Relaxed structures: LuScSi2O7

Shear strain was applied to LuScSi2O7 between [010] and [001]. The strain is the decrease of the right angle between them, in hundredths of a radian. Indices refer to the conventional cell of the ordered crystal (C2). Only the atoms relaxed in the strained cells.

LuScSi2O7 (C2), +1.8% shear strain between [010] and [001], relaxed in PBEsol:
11
Lattice="-4.3211 -0.7287 3.2352 4.3087 -0.6511 3.2352 0.0423 4.7001 0" pbc="T T T"
O -1.369 0.728 1.435
Si 0.008 1.621 1.444
O 1.31 0.647 1.631
O 0.004 2.847 2.521
Lu -1.718 -0.676 3.236
O -4.061 1.606 3.231
Sc 1.646 4.01 3.234
O -0.01 0.478 3.945
O 1.343 2.678 4.86
Si 0.037 1.698 5.027
O -1.339 2.585 5.024

LuScSi2O7 (C2), +3.6% shear strain between [010] and [001], relaxed in PBEsol:
11
Lattice="-4.3273 -0.7676 3.2352 4.3025 -0.6122 3.2352 0.0846 4.7001 0" pbc="T T T"
O -1.369 0.725 1.427
Si 0.008 1.621 1.444
O 1.308 0.648 1.641
O 0.023 2.85 2.517
Lu -1.726 -0.663 3.236
O -4.039 1.552 3.228
Sc 1.681 4.009 3.232
O -0.004 0.481 3.943
O 1.373 2.681 4.869
Si 0.067 1.698 5.028
O -1.309 2.581 5.02

LuScSi2O7 (C2), +5.4% shear strain between [010] and [001], relaxed in PBEsol:
11
Lattice="-4.3335 -0.8064 3.2352 4.2962 -0.5734 3.2352 0.1269 4.7001 0" pbc="T T T"
O -1.368 0.722 1.418
Si 0.009 1.621 1.444
O 1.306 0.649 1.652
O 0.042 2.854 2.513
Lu -1.736 -0.649 3.237
O -4.013 1.497 3.224
Sc 1.715 4.009 3.231
O 0.001 0.483 3.942
O 1.402 2.685 4.878
Si 0.097 1.697 5.03
O -1.278 2.578 5.019
